Relaxed structures: HgZnSSe

In HgZnSSe, every Zn atom was replaced by Cu or Cd. Each began in the structure of HgZnSSe, and the atoms and the lattice relaxed within its symmetry.

HgZnSSe (P3m1), relaxed in r2SCAN (VASP):
{"group": "P3m1", "cell": {"a": 4.088, "c": 13.486}, "sites": [["Hg", "1b", "1/3", "2/3", 0.9935], ["Hg", "1c", "2/3", "1/3", 0.2545], ["S", "1a", 0, 0, 0.9213], ["S", "1b", "1/3", "2/3", 0.1814], ["Se", "1b", "1/3", "2/3", 0.6903], ["Se", "1c", "2/3", "1/3", 0.4512], ["Zn", "1a", 0, 0, 0.749], ["Zn", "1b", "1/3", "2/3", 0.5088]]}

HgCuSSe (P3m1), relaxed in PBEsol (VASP):
{"group": "P3m1", "cell": {"a": 3.95, "c": 13.229}, "sites": [["Cu", "1a", 0, 0, 0.7429], ["Cu", "1b", "1/3", "2/3", 0.5086], ["Hg", "1b", "1/3", "2/3", 0.9937], ["Hg", "1c", "2/3", "1/3", 0.2652], ["S", "1a", 0, 0, 0.9104], ["S", "1b", "1/3", "2/3", 0.1812], ["Se", "1b", "1/3", "2/3", 0.6871], ["Se", "1c", "2/3", "1/3", 0.4609]]}

HgCdSSe (P3m1), relaxed in r2SCAN (VASP):
{"group": "P3m1", "cell": {"a": 4.272, "c": 13.944}, "sites": [["Cd", "1a", 0, 0, 0.7588], ["Cd", "1b", "1/3", "2/3", 0.5006], ["Hg", "1b", "1/3", "2/3", 0.999], ["Hg", "1c", "2/3", "1/3", 0.2411], ["S", "1a", 0, 0, 0.9418], ["S", "1b", "1/3", "2/3", 0.1838], ["Se", "1b", "1/3", "2/3", 0.6912], ["Se", "1c", "2/3", "1/3", 0.4337]]}

HgCdSSe (P3m1), relaxed in PBEsol (VASP):
{"group": "P3m1", "cell": {"a": 4.236, "c": 13.839}, "sites": [["Cd", "1a", 0, 0, 0.7592], ["Cd", "1b", "1/3", "2/3", 0.5009], ["Hg", "1b", "1/3", "2/3", 0.9988], ["Hg", "1c", "2/3", "1/3", 0.2408], ["S", "1a", 0, 0, 0.9421], ["S", "1b", "1/3", "2/3", 0.1836], ["Se", "1b", "1/3", "2/3", 0.6912], ["Se", "1c", "2/3", "1/3", 0.4334]]}

HgCdSSe (P3m1), held on the lattice of HgZnSSe, relaxed in r2SCAN (VASP):
{"group": "P3m1", "cell": {"a": 4.089, "c": 13.485}, "sites": [["Cd", "1a", 0, 0, 0.7602], ["Cd", "1b", "1/3", "2/3", 0.5016], ["Hg", "1b", "1/3", "2/3", 0.9995], ["Hg", "1c", "2/3", "1/3", 0.2409], ["S", "1a", 0, 0, 0.9421], ["S", "1b", "1/3", "2/3", 0.1834], ["Se", "1b", "1/3", "2/3", 0.6902], ["Se", "1c", "2/3", "1/3", 0.432]]}

HgCdSSe (P3m1), held on the lattice of HgZnSSe, relaxed in PBEsol (VASP):
{"group": "P3m1", "cell": {"a": 4.065, "c": 13.377}, "sites": [["Cd", "1a", 0, 0, 0.7604], ["Cd", "1b", "1/3", "2/3", 0.5016], ["Hg", "1b", "1/3", "2/3", 0.999], ["Hg", "1c", "2/3", "1/3", 0.2403], ["S", "1a", 0, 0, 0.9426], ["S", "1b", "1/3", "2/3", 0.1834], ["Se", "1b", "1/3", "2/3", 0.6905], ["Se", "1c", "2/3", "1/3", 0.432]]}
